Relaxed structures: Gd2O2S

Biaxial strain was applied to Gd2O2S in the (11-20) plane. Positive strain is tensile. The atoms and the rest of the lattice relaxed, so that the only stress is the imposed one.

Gd2O2S (P-3m1), +0.75% biaxial strain in the (11-20) plane, spin-polarized, relaxed in PBEsol (VASP):
{"group": "C2/m", "cell": {"a": 6.666, "b": 3.796, "c": 6.645, "beta": 90.0}, "sites": [["Gd", "4i", 0.1666, 0.5, 0.719], ["O", "4i", 0.1654, 0.5, 0.3709], ["S", "2a", 0, 0, 0]]}

Gd2O2S (P-3m1), +1.5% biaxial strain in the (11-20) plane, spin-polarized, relaxed in PBEsol (VASP):
{"group": "C2/m", "cell": {"a": 6.716, "b": 3.774, "c": 6.695, "beta": 90.0}, "sites": [["Gd", "4i", 0.1664, 0.5, 0.7184], ["O", "4i", 0.1643, 0.5, 0.3714], ["S", "2a", 0, 0, 0]]}

Gd2O2S (P-3m1), +2.25% biaxial strain in the (11-20) plane, spin-polarized, relaxed in PBEsol (VASP):
{"group": "C2/m", "cell": {"a": 6.765, "b": 3.752, "c": 6.744, "beta": 90.0}, "sites": [["Gd", "4i", 0.1663, 0.5, 0.7179], ["O", "4i", 0.1634, 0.5, 0.3719], ["S", "2a", 0, 0, 0]]}

Gd2O2S (P-3m1), +2.25% biaxial strain in the (11-20) plane, other dimensions held, spin-polarized, relaxed in PBEsol (VASP):
{"group": "C2/m", "cell": {"a": 6.765, "b": 3.82, "c": 6.744, "beta": 90.0}, "sites": [["Gd", "4i", 0.1665, 0.5, 0.7171], ["O", "4i", 0.1649, 0.5, 0.3719], ["S", "2a", 0, 0, 0]]}
